Relaxed structures: Zr3SnO8

In Zr3SnO8, one Sn atom in 4 was replaced by Ga or Bi. All runs used one cell of 48 atoms, in which the atoms and the lattice relaxed.

Zr3SnO8 (P-43m), relaxed in r2SCAN+rVV10:
{"group": "P-43m", "cell": {"a": 5.117}, "sites": [["O", "4e", 0.2223, 0.2223, 0.7777], ["O", "4e", 0.2885, 0.2885, 0.2885], ["Sn", "1a", 0, 0, 0], ["Zr", "3c", 0, 0.5, 0.5]]}

Ga substituting for Sn in Zr3SnO8 (P-43m), 1 in 4, spin-polarized, relaxed in r2SCAN:
{"group": "I-43m", "cell": {"a": 10.238}, "sites": [["Ga", "2a", 0, 0, 0], ["O", "8c", 0.1056, 0.1056, 0.8944], ["O", "8c", 0.149, 0.149, 0.149], ["O", "24g", 0.1098, 0.3885, 0.6115], ["O", "24g", 0.144, 0.144, 0.6459], ["Sn", "6b", 0, 0, 0.5], ["Zr", "24g", 0.0001, 0.2488, 0.7512]]}

Ga substituting for Sn in Zr3SnO8 (P-43m), 1 in 4, spin-polarized, relaxed in PBEsol:
{"group": "I-43m", "cell": {"a": 10.198}, "sites": [["Ga", "2a", 0, 0, 0], ["O", "8c", 0.1063, 0.1063, 0.8937], ["O", "8c", 0.1486, 0.1486, 0.1486], ["O", "24g", 0.1106, 0.3878, 0.6122], ["O", "24g", 0.1438, 0.1438, 0.6455], ["Sn", "6b", 0, 0, 0.5], ["Zr", "24g", 0.0001, 0.2486, 0.7514]]}

Ga substituting for Sn in Zr3SnO8 (P-43m), 1 in 4, spin-polarized, relaxed in r2SCAN+rVV10:
{"group": "I-43m", "cell": {"a": 10.214}, "sites": [["Ga", "2a", 0, 0, 0], ["O", "8c", 0.1057, 0.1057, 0.8943], ["O", "8c", 0.1488, 0.1488, 0.1488], ["O", "24g", 0.1099, 0.3883, 0.6117], ["O", "24g", 0.1437, 0.1437, 0.6456], ["Sn", "6b", 0, 0, 0.5], ["Zr", "24g", 0.0001, 0.2488, 0.7512]]}

Bi substituting for Sn in Zr3SnO8 (P-43m), 1 in 4, spin-polarized, relaxed in r2SCAN:
{"group": "I-43m", "cell": {"a": 10.291}, "sites": [["Bi", "2a", 0, 0, 0], ["O", "8c", 0.1184, 0.1184, 0.8816], ["O", "8c", 0.1442, 0.1442, 0.1442], ["O", "24g", 0.1104, 0.1104, 0.3879], ["O", "24g", 0.1415, 0.3556, 0.3556], ["Sn", "6b", 0, 0, 0.5], ["Zr", "24g", 0.0013, 0.251, 0.749]]}

Bi substituting for Sn in Zr3SnO8 (P-43m), 1 in 4, spin-polarized, relaxed in r2SCAN+rVV10:
{"group": "I-43m", "cell": {"a": 10.267}, "sites": [["Bi", "2a", 0, 0, 0], ["O", "8c", 0.1185, 0.1185, 0.8815], ["O", "8c", 0.144, 0.144, 0.144], ["O", "24g", 0.1106, 0.1106, 0.3878], ["O", "24g", 0.1412, 0.356, 0.356], ["Sn", "6b", 0, 0, 0.5], ["Zr", "24g", 0.0012, 0.251, 0.749]]}

Bi substituting for Sn in Zr3SnO8 (P-43m), 1 in 4, spin-polarized, relaxed in HSE06:
{"group": "I-43m", "cell": {"a": 10.254}, "sites": [["Bi", "2a", 0, 0, 0], ["O", "8c", 0.1181, 0.1181, 0.8819], ["O", "8c", 0.144, 0.144, 0.144], ["O", "24g", 0.1104, 0.1104, 0.388], ["O", "24g", 0.1416, 0.3555, 0.3555], ["Sn", "6b", 0, 0, 0.5], ["Zr", "24g", 0.0013, 0.251, 0.749]]}
